Relaxed structures: CuZnO2

In CuZnO2, one O atom in 18 (next to 3 Cu and 1 Zn) was replaced by N, F or P. All runs used one cell of 36 atoms, in which the atoms and the lattice relaxed.

CuZnO2 (P3m1), relaxed in PBEsol (VASP):
{"group": "P3m1", "cell": {"a": 3.182, "c": 5.256}, "sites": [["Cu", "1a", 0, 0, 0.5029], ["O", "1a", 0, 0, 0.1206], ["O", "1b", "1/3", "2/3", 0.618], ["Zn", "1b", "1/3", "2/3", 0.9979]]}

N substituting for O (next to 3 Cu and 1 Zn) in CuZnO2 (P3m1), 1 in 18, relaxed in PBEsol (VASP):
{"group": "R3m", "cell": {"a": 9.529, "c": 15.77}, "sites": [["Cu", "9b", 0.2067, 0.1033, 0.2783], ["Cu", "9b", 0.2218, 0.1109, 0.6105], ["Cu", "9b", 0.222, 0.4439, 0.608], ["N", "3a", 0, 0, 0.2354], ["O", "3a", 0, 0, 0.573], ["O", "3a", 0, 0, 0.9046], ["O", "9b", 0.2216, 0.1108, 0.0686], ["O", "9b", 0.222, 0.4439, 0.4049], ["O", "9b", 0.2222, 0.4443, 0.0712], ["O", "18c", 0.0036, 0.336, 0.9057], ["Zn", "3a", 0, 0, 0.1102], ["Zn", "3a", 0, 0, 0.4472], ["Zn", "3a", 0, 0, 0.7778], ["Zn", "18c", 0.0016, 0.334, 0.7791]]}

F substituting for O (next to 3 Cu and 1 Zn) in CuZnO2 (P3m1), 1 in 18, relaxed in PBEsol (VASP):
{"group": "R3m", "cell": {"a": 9.6, "c": 15.796}, "sites": [["Cu", "9b", 0.2044, 0.4089, 0.9492], ["Cu", "9b", 0.2213, 0.1107, 0.6098], ["Cu", "9b", 0.2222, 0.4444, 0.6095], ["F", "3a", 0, 0, 0.2354], ["O", "3a", 0, 0, 0.5706], ["O", "3a", 0, 0, 0.9048], ["O", "9b", 0.2215, 0.443, 0.7386], ["O", "9b", 0.222, 0.444, 0.4041], ["O", "9b", 0.2221, 0.1111, 0.4049], ["O", "18c", 0.0007, 0.33, 0.5709], ["Zn", "3a", 0, 0, 0.1061], ["Zn", "3a", 0, 0, 0.4436], ["Zn", "3a", 0, 0, 0.7781], ["Zn", "18c", 0.0006, 0.3338, 0.4449]]}

P substituting for O (next to 3 Cu and 1 Zn) in CuZnO2 (P3m1), 1 in 18, relaxed in PBEsol (VASP):
{"group": "R3m", "cell": {"a": 9.604, "c": 15.969}, "sites": [["Cu", "9b", 0.21, 0.42, 0.6193], ["Cu", "9b", 0.2174, 0.1087, 0.277], ["Cu", "9b", 0.2217, 0.4435, 0.2724], ["O", "3a", 0, 0, 0.2376], ["O", "3a", 0, 0, 0.5703], ["O", "9b", 0.2208, 0.4415, 0.742], ["O", "9b", 0.2208, 0.4417, 0.3996], ["O", "9b", 0.2221, 0.4443, 0.071], ["O", "18c", 0.0024, 0.3355, 0.9042], ["P", "3a", 0, 0, 0.9088], ["Zn", "3a", 0, 0, 0.112], ["Zn", "3a", 0, 0, 0.4439], ["Zn", "3a", 0, 0, 0.7634], ["Zn", "18c", 0.0015, 0.3372, 0.1128]]}
